Computed properties of ZrAgCuSn (F-43m)

ZrAgCuSn was modelled from ZrRhCuSn (F-43m) by replacing Rh by Ag.

Method
Structure relaxed by r2SCAN in our DFT code. Also run on that structure: RPA@r2SCAN (VASP). Relaxed separately: the hybrid HSE06 (our DFT code) and PBEsol (our DFT code).

Computing times, on virtual CPUs of a shared AMD EPYC server
Method | k-points | One run
r2SCAN (our DFT code) | 11×11×11 | 40 s on 1 CPU
r2SCAN (VASP) | 11×11×11 | not given
PBEsol (our DFT code) | 11×11×11 | 22 s on 1 CPU
rMS-RPBEl (VASP) | 11×11×11 | not given
r2SCAN (our DFT code, second run) | 11×11×11 | 28 s on 1 CPU
HSE06 (our DFT code) | 9×9×9 | 47 s on 6 CPUs
RPA@r2SCAN (VASP) | n/a | not given
One run is the wall time to compute the 4-atom cell from scratch, at fixed geometry with those k-points, plus any analysis of its bands, orbitals and charges, which differs between methods. The RPA's time for a cell covers about twenty starts of its program, on the primitive cell and several k-meshes, which count as one run.

A machine-learned potential finds that this structure, once disturbed, distorts and gains at least 57 meV per atom. The RPA's numerical error is about 5 meV per atom in a crystal with a clear gap and 15 in one without, or at times three times that, so it doesn't resolve smaller differences. The Fermi velocity is from interpolated bands, which at times puts it 10 to 20% too low. HSE06 tends to make a metal's bands too wide and its moments too large, so a GGA is often nearer to measurement. The density of states is a broadened average over interpolated bands, and can be 20% or more from the value at the Fermi level itself.

Structure
The crystal is cubic (F-43m). Its primitive cell in extended XYZ format, in Å:
4
Lattice="0 3.3118 3.3118 3.3118 0 3.3118 3.3118 3.3118 0" pbc="T T T"
Cu 1.656 1.656 1.656
Zr 0 0 0
Ag 4.968 4.968 4.968
Sn 3.312 3.312 3.312

Properties
Property | r2SCAN | HSE06 | PBEsol | RPA@r2SCAN
Formation energy (eV/atom) | −0.043 | −0.070 | −0.108 | −0.094
Volume per atom (Å³) | 18.16 | 18.24 | 17.77 | n/a
Bulk modulus (GPa) | n/a | n/a | 119 | n/a
Density of states at E_F (states/eV per atom) | 0.45 | 0.39 | 0.48 | n/a
Highest phonon at Γ (cm⁻¹) | n/a | 159 | 156 | n/a
Mean Fermi velocity (10⁵ m/s) | 4.8 | 5.1 | 4.3 | n/a

It has no band gap in r2SCAN. It has none in HSE06 either.

Stability
At 0 K, HSE06 finds no imaginary vibration at the zone centre, though the machine-learned potential MACE-MPA-0 finds it unstable, with imaginary vibration in a supercell of 32 atoms (down to 30i cm⁻¹).